Relaxed structures: Ga3NO3

One point defect at a time was put into Ga3NO3: N vacancy; Ga vacancy (next to 6 O). The perfect cell has 28 atoms. Its lattice was held, and the atoms relaxed.

A neutral N vacancy in Ga3NO3 (R-3m), 28-atom cell, relaxed in PBE (VASP):
27
Lattice="-2.9635 -5.133 0 2.9635 -5.133 0 2.9635 1.711 9.849" pbc="T T T"
N 0 -6.844 0.996
O -1.414 -4.239 1.292
O 1.414 -4.239 1.292
O 0 -1.789 1.292
Ga 2.964 -5.133 2.003
Ga 0 -3.422 2.449
Ga 0 -6.844 2.902
O 1.559 -7.744 3.72
O 0 -5.044 3.72
O 1.405 -2.611 3.72
N 2.964 -5.133 3.92
Ga 1.493 -4.284 4.886
Ga 0 -1.698 4.886
Ga 1.471 0.849 4.886
O 1.546 -5.951 6.174
O 2.964 -3.497 6.174
O 1.417 -0.818 6.174
Ga 2.964 -1.711 6.979
Ga 2.964 -5.133 7.423
Ga 0 -3.422 7.706
O 2.964 -6.746 8.592
O 1.566 -4.326 8.592
O 4.361 -4.326 8.592
N 2.964 -1.711 8.888
Ga 1.491 -5.983 9.838
Ga 4.436 -5.983 9.838
Ga 2.964 -3.433 9.838

A neutral Ga vacancy (next to 6 O) in Ga3NO3 (R-3m), 28-atom cell, spin-polarized, relaxed in PBE (VASP):
{"group": "R-3m", "cell": {"a": 5.927, "c": 29.547}, "sites": [["Ga", "3a", 0, 0, 0], ["Ga", "6c", 0, 0, 0.187], ["Ga", "6c", 0, 0, 0.3149], ["Ga", "18h", 0.005, 0.5025, 0.2453], ["N", "6c", 0, 0, 0.1209], ["N", "6c", 0, 0, 0.381], ["O", "18h", 0.0007, 0.5004, 0.1205], ["O", "18h", 0.0207, 0.5104, 0.6252]]}
